Computed properties of Zr2PdLi3Al2 (P3m1)

This crystal was modelled from Zr2PdCu3Al2 (P3m1) by replacing Cu by Li.

How was it computed?
Structure relaxed by r2SCAN in a DFT program. Relaxed separately: the hybrid HSE06, PBEsol and the machine-learned potential MACE-MPA-0.

Computing times, on virtual CPUs of a shared AMD EPYC server
Method | k-points | One run
r2SCAN | 10×10×5 | 61 s on 1 CPU
PBEsol | 10×10×5 | 40 s on 1 CPU
r2SCAN+rVV10 | 10×10×5 | 41 s on 1 CPU
HSEsol | 8×8×4 | 76 s on 4 CPUs
HSE06 | 8×8×4 | 74 s on 4 CPUs
MACE-MPA-0 | n/a | under 1 s on 1 CPU
PBEsol+DMFT (w2dynamics) | 10×10×6 | not given
One run is the wall time to compute the 8-atom cell from scratch, at fixed geometry with those k-points, plus any analysis of its bands, orbitals and charges, which differs between methods. DMFT's k-points and times are for primitive cells, which can have fewer atoms, and one run covers its bands and all the iterations of its loop.

HSE06 tends to make a metal's bands too wide and its moments too large, so a GGA is often nearer to measurement. The density of states is a broadened average over interpolated bands, and can be 20% or more from the value at the Fermi level itself. A review of the runs doubts the volume per atom, density of states and formation energy from HSE06, as this method may have relaxed the cell to another structure than the given one.

Where are the atoms?
The crystal is trigonal (P3m1). Its primitive cell in extended XYZ format, in Å:
8
Lattice="4.3957 0 0 -2.1979 3.8068 0 0 0 8.0668" pbc="T T T"
Al 2.198 1.269 1.797
Al 2.198 1.269 5.846
Li 0 0 2.773
Li 0 2.538 1.294
Li 0 2.538 6.735
Zr 0 0 0.018
Zr 0 2.538 4.053
Pd 0 0 5.409

What is known of its stability?
At 0 K, MACE-MPA-0 finds it unstable, with imaginary vibration in a supercell of 32 atoms (down to 52i cm⁻¹).

What does the calculation predict?
Property | Method and value
Formation energy (eV/atom) | r2SCAN gives −0.155, HSE06 gives −0.192, PBEsol gives −0.145, MACE-MPA-0 gives −0.138
Volume per atom (Å³) | r2SCAN gives 16.87, HSE06 gives 17.82, PBEsol gives 16.51, MACE-MPA-0 gives 17.29
Bulk modulus (GPa) | MACE-MPA-0 gives 46
Density of states at E_F (states/eV per atom) | r2SCAN gives 0.57, HSE06 gives 0.29, PBEsol gives 0.60

It has no band gap in r2SCAN, and the states at the Fermi level are mainly Zr d. It has none in HSEsol or HSE06 either. Dynamical mean-field theory (PBEsol+DMFT in w2dynamics; U = 5.1 eV and J = 0.7 eV on Pd d) describes the paramagnet at 600 K. Such results depend on U and J. The paramagnet is a Fermi liquid. It has a mass enhancement of 1.0 and no large unscreened d moment.